Relaxed structures: W2S3

Biaxial strain was applied to W2S3 in the (001) plane. Positive strain is tensile. The atoms and the rest of the lattice relaxed, so that the only stress is the imposed one.

W2S3 (P21/m), -0.5% biaxial strain in the (001) plane, relaxed in r2SCAN (VASP):
{"group": "P2_1/m", "cell": {"a": 6.097, "b": 3.198, "c": 8.704, "beta": 102.67}, "sites": [["S", "2e", 0.0271, 0.25, 0.3421], ["S", "2e", 0.2805, 0.25, 0.9849], ["S", "2e", 0.4977, 0.25, 0.698], ["W", "2e", 0.1075, 0.75, 0.1182], ["W", "2e", 0.3156, 0.75, 0.5127]]}

W2S3 (P21/m), -0.5% biaxial strain in the (001) plane, relaxed in PBEsol (VASP):
{"group": "P2_1/m", "cell": {"a": 6.032, "b": 3.144, "c": 8.568, "beta": 102.56}, "sites": [["S", "2e", 0.0233, 0.25, 0.3425], ["S", "2e", 0.281, 0.25, 0.9833], ["S", "2e", 0.4929, 0.25, 0.7019], ["W", "2e", 0.1104, 0.75, 0.1265], ["W", "2e", 0.3112, 0.75, 0.5107]]}

W2S3 (P21/m), +0.5% biaxial strain in the (001) plane, relaxed in r2SCAN (VASP):
{"group": "P2_1/m", "cell": {"a": 6.158, "b": 3.23, "c": 8.658, "beta": 102.95}, "sites": [["S", "2e", 0.0289, 0.25, 0.3428], ["S", "2e", 0.2778, 0.25, 0.9849], ["S", "2e", 0.4982, 0.25, 0.6979], ["W", "2e", 0.1075, 0.75, 0.1181], ["W", "2e", 0.3169, 0.75, 0.5128]]}

W2S3 (P21/m), +0.5% biaxial strain in the (001) plane, relaxed in PBEsol (VASP):
{"group": "P2_1/m", "cell": {"a": 6.093, "b": 3.176, "c": 8.508, "beta": 102.79}, "sites": [["S", "2e", 0.0247, 0.25, 0.3434], ["S", "2e", 0.2782, 0.25, 0.9829], ["S", "2e", 0.4938, 0.25, 0.7018], ["W", "2e", 0.1106, 0.75, 0.1264], ["W", "2e", 0.3122, 0.75, 0.511]]}

W2S3 (P21/m), +1% biaxial strain in the (001) plane, relaxed in r2SCAN (VASP):
{"group": "P2_1/m", "cell": {"a": 6.189, "b": 3.246, "c": 8.636, "beta": 103.11}, "sites": [["S", "2e", 0.0298, 0.25, 0.3432], ["S", "2e", 0.2764, 0.25, 0.9849], ["S", "2e", 0.4983, 0.25, 0.6978], ["W", "2e", 0.1075, 0.75, 0.1182], ["W", "2e", 0.3175, 0.75, 0.5128]]}

W2S3 (P21/m), +1% biaxial strain in the (001) plane, relaxed in PBEsol (VASP):
{"group": "P2_1/m", "cell": {"a": 6.123, "b": 3.192, "c": 8.479, "beta": 102.92}, "sites": [["S", "2e", 0.0254, 0.25, 0.3438], ["S", "2e", 0.2768, 0.25, 0.9828], ["S", "2e", 0.494, 0.25, 0.7017], ["W", "2e", 0.1106, 0.75, 0.1263], ["W", "2e", 0.3126, 0.75, 0.5111]]}

W2S3 (P21/m), +1% biaxial strain in the (001) plane, other dimensions held, relaxed in r2SCAN (VASP):
{"group": "P2_1/m", "cell": {"a": 6.189, "b": 3.246, "c": 8.685, "beta": 102.94}, "sites": [["S", "2e", 0.0303, 0.25, 0.3432], ["S", "2e", 0.2765, 0.25, 0.9853], ["S", "2e", 0.4985, 0.25, 0.6972], ["W", "2e", 0.1071, 0.75, 0.1175], ["W", "2e", 0.3179, 0.75, 0.513]]}

W2S3 (P21/m), +1% biaxial strain in the (001) plane, other dimensions held, relaxed in PBEsol (VASP):
{"group": "P2_1/m", "cell": {"a": 6.123, "b": 3.192, "c": 8.542, "beta": 102.79}, "sites": [["S", "2e", 0.026, 0.25, 0.3437], ["S", "2e", 0.2769, 0.25, 0.9834], ["S", "2e", 0.4946, 0.25, 0.7008], ["W", "2e", 0.1101, 0.75, 0.1256], ["W", "2e", 0.313, 0.75, 0.5112]]}
